Relaxed structures: MnFe2Al3

The outermost plane of Al on both faces of a (101) film of MnFe2Al3 was replaced by Ga, Cd or In. The film has 18 atoms in its cell. They relaxed, at the in-plane lattice that an earlier step gave it.

A (101) film of MnFe2Al3, about 8 Å thick ({310} on the underlying cubic axes), spin-polarized, relaxed in PBEsol:
18
Lattice="9.218 0 0 0 2.8474 0 0 0 20.2446" pbc="T T F"
Fe 5.769 0 6.528
Al 0.956 1.424 6.63
Al 3.785 1.424 7.348
Mn 8.243 0 7.37
Fe 1.987 0 8.255
Al 6.4 1.424 8.393
Fe 4.631 0 9.194
Al 0.211 1.424 9.24
Mn 7.46 0 10.122
Al 2.851 1.424 10.122
Al 5.491 1.424 11.005
Fe 1.071 0 11.051
Al 8.52 1.424 11.852
Fe 3.714 0 11.989
Mn 6.677 0 12.875
Al 1.917 1.424 12.897
Al 4.745 1.424 13.614
Fe 9.151 0 13.717

A (101) film of MnFe2Al3, about 8 Å thick ({310} on the underlying cubic axes), spin-polarized, relaxed in r2SCAN (doubtful):
18
Lattice="9.218 0 0 0 2.8474 0 0 0 20.2446" pbc="T T F"
Fe 5.77 0 6.355
Al 0.994 1.424 6.431
Mn 8.277 0 7.265
Al 3.843 1.424 7.316
Fe 1.98 0 8.175
Al 6.388 1.424 8.358
Fe 4.646 0 9.189
Al 0.193 1.424 9.242
Mn 7.46 0 10.122
Al 2.851 1.424 10.122
Al 5.508 1.424 11.003
Fe 1.056 0 11.056
Al 8.532 1.424 11.886
Fe 3.721 0 12.07
Al 1.859 1.424 12.929
Mn 6.643 0 12.98
Al 4.708 1.424 13.814
Fe 9.149 0 13.89

A (101) film of MnFe2Al3, about 8 Å thick ({310} on the underlying cubic axes), with Ga for the outermost Al, spin-polarized, relaxed in PBEsol:
18
Lattice="9.218 0 0 0 2.8474 0 0 0 20.1902" pbc="T T F"
Fe 5.759 0 6.499
Ga 0.937 1.424 6.603
Mn 8.242 0 7.318
Al 3.783 1.424 7.316
Fe 1.98 0 8.231
Al 6.401 1.424 8.362
Fe 4.625 0 9.159
Al 0.208 1.424 9.234
Mn 7.46 0 10.095
Al 2.851 1.424 10.095
Fe 1.076 0 11.031
Al 5.494 1.424 10.957
Al 8.519 1.424 11.828
Fe 3.721 0 11.959
Mn 6.677 0 12.872
Al 1.919 1.424 12.874
Ga 4.764 1.424 13.587
Fe 9.161 0 13.691

A (101) film of MnFe2Al3, about 8 Å thick ({310} on the underlying cubic axes), with Cd for the outermost Al, spin-polarized, relaxed in PBEsol:
18
Lattice="9.218 0 0 0 2.8474 0 0 0 20.1902" pbc="T T F"
Cd 1.049 1.424 6.086
Fe 5.885 0 6.445
Al 3.884 1.424 7.22
Mn 8.321 0 7.401
Fe 1.986 0 8.188
Al 6.404 1.424 8.358
Fe 4.578 0 9.118
Al 0.213 1.424 9.287
Mn 7.46 0 10.095
Al 2.851 1.424 10.095
Al 5.489 1.424 10.903
Fe 1.124 0 11.072
Al 8.516 1.424 11.832
Fe 3.715 0 12.003
Mn 6.599 0 12.789
Al 1.818 1.424 12.97
Fe 9.034 0 13.745
Cd 4.653 1.424 14.104

A (101) film of MnFe2Al3, about 8 Å thick ({310} on the underlying cubic axes), with In for the outermost Al, spin-polarized, relaxed in PBEsol:
18
Lattice="9.218 0 0 0 2.8474 0 0 0 20.1902" pbc="T T F"
In 0.978 1.424 6.184
Fe 5.827 0 6.471
Mn 8.21 0 7.343
Al 3.858 1.424 7.292
Fe 2.009 0 8.219
Al 6.378 1.424 8.38
Fe 4.602 0 9.181
Al 0.206 1.424 9.212
Mn 7.46 0 10.095
Al 2.851 1.424 10.095
Fe 1.1 0 11.01
Al 5.496 1.424 10.979
Al 8.542 1.424 11.81
Fe 3.693 0 11.971
Mn 6.709 0 12.847
Al 1.843 1.424 12.898
Fe 9.093 0 13.72
In 4.723 1.424 14.007
